Relaxed structures: In3Se2S

Sheets with different numbers of (001) layers were taken from layered In3Se2S, stacked as in the bulk. Indices refer to the conventional cell of the ordered crystal (Cm). On the hexagonal axes of the simpler crystal in which S and Se aren't told apart, (001) is of the type {0001}. Each sheet stands free in vacuum, and its atoms and in-plane lattice relaxed.

In3Se2S (Cm), relaxed in PBE+D3(BJ) (GPAW):
{"group": "Cm", "cell": {"a": 20.623, "b": 3.975, "c": 8.52, "beta": 105.63}, "sites": [["In", "2a", 0.0011, 0, 0.9991], ["In", "2a", 0.1291, 0.5, 0.6637], ["In", "2a", 0.1658, 0.5, 0.0031], ["In", "2a", 0.2971, 0, 0.6625], ["In", "2a", 0.3337, 0, 0.0018], ["In", "2a", 0.4609, 0.5, 0.6599], ["S", "2a", 0.1264, 0, 0.1402], ["S", "2a", 0.3912, 0, 0.5221], ["Se", "2a", 0.0554, 0, 0.5032], ["Se", "2a", 0.2232, 0.5, 0.5036], ["Se", "2a", 0.2951, 0.5, 0.1617], ["Se", "2a", 0.4635, 0, 0.1598]]}

A sheet of In3Se2S (Cm), 1 layer, relaxed in PBE+D3(BJ) (GPAW):
12
Lattice="3.9658 0 0 -1.9829 10.2771 0 0 0 18.4162" pbc="T T F"
Se 1.983 1.108 6.48
Se 0 4.605 6.488
S 1.983 7.988 6.695
In 1.983 3.42 7.789
In 0 6.879 7.845
In 1.983 10.257 7.826
In 0 0.026 10.611
In 1.983 3.396 10.576
In 0 6.856 10.634
S 1.983 1.147 11.747
Se 0 4.53 11.916
Se 1.983 8.021 11.955

A sheet of In3Se2S (Cm), 2 layers, relaxed in PBE+D3(BJ) (GPAW):
24
Lattice="3.9703 0 0 -1.9852 10.2877 0 0 0 26.6531" pbc="T T F"
Se 1.985 1.114 6.482
Se 0 4.6 6.482
S 1.985 8.008 6.675
In 1.985 3.425 7.793
In 0 6.89 7.812
In 1.985 10.271 7.821
In 0 0.031 10.608
In 1.985 3.405 10.583
In 0 6.864 10.595
S 1.985 1.149 11.745
Se 0 4.555 11.899
Se 1.985 8.019 11.912
Se 0 2.305 14.744
Se 0 9.11 14.755
S 1.985 5.707 14.934
In 1.985 1.136 16.05
In 0 4.591 16.075
In 1.985 7.971 16.081
In 1.985 1.11 18.834
In 0 4.571 18.867
In 1.985 8.019 18.864
S 0 9.143 19.996
Se 0 2.251 20.165
Se 1.985 5.73 20.193
